Hexagonal Co5PtCu6 from first principles

Co5PtCu6 was derived from NiCu (P63/mmc) by replacing Ni by Co, then replacing 16.7% of the Co by Pt in an ordered pattern.

How was it computed?
Structure relaxed by PBEsol in a DFT program. Relaxed separately: the hybrid HSE06 and the machine-learned potential MACE-MPA-0.

Computing times, on virtual CPUs of a shared AMD EPYC server
Method | k-points | One run
PBEsol | 9×9×4 | 2.1 min on 1 CPU
r2SCAN | 9×9×4 | 2.3 min on 1 CPU
HSE06 | 9×9×4 | 1.9 min on 16 CPUs
MACE-MPA-0 | n/a | under 1 s on 1 CPU
PBEsol+DMFT (w2dynamics) | 10×10×4 | not given
One run is the wall time to compute the 12-atom cell from scratch, at fixed geometry with those k-points, plus any analysis of its bands, orbitals and charges, which differs between methods. DMFT's k-points and times are for primitive cells, which can have fewer atoms, and one run covers its bands and all the iterations of its loop.

HSE06 tends to make a metal's bands too wide and its moments too large, so a GGA is often nearer to measurement. Bulk Co5PtCu6 was computed with parallel spins. At its relaxed geometry under PBEsol, the lower of two antiparallel starts ends about 20 meV per magnetic atom higher, and no other order was tried.

Where are the atoms?
The crystal is hexagonal (P-62m). Its primitive cell in POSCAR format:
Co5PtCu6
1.0
0 4.3337 0
-3.7531 -2.1669 0
0 0 8.3665
Pt Co Cu
1 5 6
Direct
0.3333 0 0.25
0.6667 0.6667 0.25
0 0.3333 0.25
0.001 0.6676 0.75
0.3333 0.3324 0.75
0.6657 0 0.75
0.996 0 0.9947
0.3333 0.6626 0.9947
0.6707 0.3374 0.9947
0.996 0 0.5053
0.3333 0.6626 0.5053
0.6707 0.3374 0.5053

What does the calculation predict?
Property | Method and value
Formation energy (eV/atom) | PBEsol gives 0.112, MACE-MPA-0 gives 0.092
Spin moment per atom (μB) | PBEsol gives 0.67, HSE06 gives 0.87
Volume per atom (Å³) | PBEsol gives 11.34, MACE-MPA-0 gives 11.94
Bulk modulus (GPa) | PBEsol gives 197, MACE-MPA-0 gives 176

It has no band gap in PBEsol, and the states at the Fermi level are mainly Co d. It has none in HSE06 either. Dynamical mean-field theory (PBEsol+DMFT in w2dynamics; U = 7.3 eV and J = 0.88 eV on Co d) describes the paramagnet at 600 K. Such results depend on U and J. The paramagnet is a metal whose quasiparticles are damped, so its mass enhancement is rough. It has a mass enhancement of 2.7 and unscreened d moments of up to 1.0 μB.

What is known of its stability?
At 0 K, PBEsol finds no imaginary vibration at the zone centre. In PBEsol it is unstable against its elements.